Relaxed structures: Ba3Al2O6

In Ba3Al2O6, a fraction x of the Al atoms was replaced by Sc. Every composition used one cell of 22 atoms with 4 of these sites, and the atoms and the lattice relaxed.

Ba3Al2O6 (I4/mmm), relaxed in PBEsol (Quantum ESPRESSO):
{"group": "I4/mmm", "cell": {"a": 3.863, "c": 21.63}, "sites": [["Al", "4e", 0, 0, 0.3947], ["Ba", "2a", 0, 0, 0], ["Ba", "4e", 0, 0, 0.1828], ["O", "4e", 0, 0, 0.3115], ["O", "8g", 0, 0.5, 0.088]]}

Ba6ScAl3O12 (Amm2), unstable to distortion according to a learned potential, relaxed in PBEsol (Quantum ESPRESSO):
{"group": "Amm2", "cell": {"a": 5.556, "b": 5.557, "c": 21.526}, "sites": [["Al", "2a", 0, 0, 0.6055], ["Al", "2b", 0.5, 0, 0.1053], ["Al", "2b", 0.5, 0, 0.8952], ["Ba", "2a", 0, 0, 0.0003], ["Ba", "2a", 0, 0, 0.1808], ["Ba", "2a", 0, 0, 0.8166], ["Ba", "2b", 0.5, 0, 0.3166], ["Ba", "2b", 0.5, 0, 0.5006], ["Ba", "2b", 0.5, 0, 0.6826], ["O", "2a", 0, 0, 0.3069], ["O", "2a", 0, 0, 0.6888], ["O", "2b", 0.5, 0, 0.1885], ["O", "2b", 0.5, 0, 0.8104], ["O", "8f", 0.2498, 0.2496, 0.588], ["O", "8f", 0.2614, 0.2386, 0.9131], ["Sc", "2a", 0, 0, 0.3972]]}

Ba3ScAlO6 (Cmcm), relaxed in PBEsol (Quantum ESPRESSO):
{"group": "Cmcm", "cell": {"a": 5.644, "b": 21.402, "c": 5.645}, "sites": [["Al", "4c", 0, 0.1449, 0.25], ["Ba", "4c", 0, 0.0668, 0.75], ["Ba", "4c", 0, 0.2497, 0.75], ["Ba", "4c", 0, 0.4312, 0.75], ["O", "4c", 0, 0.06, 0.25], ["O", "4c", 0, 0.4424, 0.25], ["O", "16h", 0.2382, 0.163, 0.0118], ["Sc", "4c", 0, 0.3522, 0.25]]}

Ba6Sc3AlO12 (Amm2), relaxed in PBEsol (Quantum ESPRESSO):
{"group": "Amm2", "cell": {"a": 5.738, "b": 5.738, "c": 21.371}, "sites": [["Al", "2a", 0, 0, 0.6053], ["Ba", "2a", 0, 0, 0], ["Ba", "2a", 0, 0, 0.18], ["Ba", "2a", 0, 0, 0.8146], ["Ba", "2b", 0.5, 0, 0.3173], ["Ba", "2b", 0.5, 0, 0.5004], ["Ba", "2b", 0.5, 0, 0.68], ["O", "2a", 0, 0, 0.3056], ["O", "2a", 0, 0, 0.6902], ["O", "2b", 0.5, 0, 0.1922], ["O", "2b", 0.5, 0, 0.8051], ["O", "8f", 0.2383, 0.2384, 0.5877], ["O", "8f", 0.2505, 0.2499, 0.9155], ["Sc", "2a", 0, 0, 0.3973], ["Sc", "2b", 0.5, 0, 0.1023], ["Sc", "2b", 0.5, 0, 0.8967]]}

Ba3Sc2O6 (I4/mmm), relaxed in r2SCAN (VASP):
{"group": "I4/mmm", "cell": {"a": 4.157, "c": 21.405}, "sites": [["Ba", "2a", 0, 0, 0], ["Ba", "4e", 0, 0, 0.1817], ["O", "4e", 0, 0, 0.3055], ["O", "8g", 0, 0.5, 0.0854], ["Sc", "4e", 0, 0, 0.3973]]}
